Tetragonal WPdNi6 from first principles

The starting structure is a calculated one from the Alexandria database (agm005764763).

How was it computed?
The geometry is from r2SCAN (our DFT code, 500 eV cutoff) under symmetry constraints. Single-point runs followed with PBEsol+SOC (VASP). Values from the hybrid HSE06 (our DFT code) and PBEsol (our DFT code) follow a separate relaxation.

Computing times, on virtual CPUs of a shared AMD EPYC server
Method | k-points | One run
r2SCAN (our DFT code) | 10×10×5 | 72 s on 1 CPU
r2SCAN (VASP) | 10×10×5 | not given
PBEsol (our DFT code) | 10×10×5 | 46 s on 1 CPU
PBEsol+SOC (VASP) | 10×10×5 | not given
r2SCAN (our DFT code, second run) | 10×10×5 | 38 s on 1 CPU
r2SCAN-L (VASP) | 10×10×5 | not given
HSE06 (our DFT code) | 8×8×4 | 1.7 min on 4 CPUs
HSEsol (our DFT code) | 8×8×4 | 72 s on 4 CPUs
RPA@r2SCAN (VASP) | n/a | not given
One run is the wall time to compute the 8-atom cell from scratch, at fixed geometry with those k-points, plus any analysis of its bands, orbitals and charges, which differs between methods. The RPA's time for a cell covers about twenty starts of its program, on the primitive cell and several k-meshes, which count as one run.

The properties listed below are for a state with no moment on Ni. HSE06 tends to make a metal's bands too wide and its moments too large, so a GGA is often nearer to measurement. The density of states is a broadened average over interpolated bands, and can be 20% or more from the value at the Fermi level itself.

Where are the atoms?
data_WPdNi6
_symmetry_space_group_name_H-M 'P4/mmm'
_symmetry_Int_Tables_number 123
_cell_length_a 3.598
_cell_length_b 3.598
_cell_length_c 7.178
_cell_angle_alpha 90
_cell_angle_beta 90
_cell_angle_gamma 90
loop_
_atom_site_label
_atom_site_fract_x
_atom_site_fract_y
_atom_site_fract_z
Ni1 0.5 0.5 0
Ni2 0.5 0.5 0.5
Ni3 0 0.5 0.2411
Pd1 0 0 0.5
W1 0 0 0

What does the calculation predict?
Formation energy (eV/atom): r2SCAN gives −0.002, HSE06 gives 0.102, PBEsol gives −0.068
Volume per atom (Å³): r2SCAN gives 11.61, HSE06 gives 11.60, PBEsol gives 11.50
Density of states at E_F (states/eV per atom): r2SCAN gives 0.77, HSE06 gives 0.32, PBEsol gives 0.86, PBEsol+SOC gives 0.86
Highest phonon at Γ (cm⁻¹): PBEsol gives 276

It has no band gap in r2SCAN, and the states at the Fermi level are mainly Ni d. It has none in HSE06 or HSEsol either.

What is known of its stability?
At 0 K, PBEsol finds no imaginary vibration at the zone centre. The RPA's numerical error is about 5 meV per atom in a crystal with a clear gap and 15 in one without, or at times three times that, so it doesn't resolve smaller differences. Its formation energies count from magnetic elements whose own energies can be 0.1 to 0.2 eV per atom off. In RPA@r2SCAN (VASP), at the r2SCAN geometry, this crystal's formation energy from the elements is −0.019 eV/atom.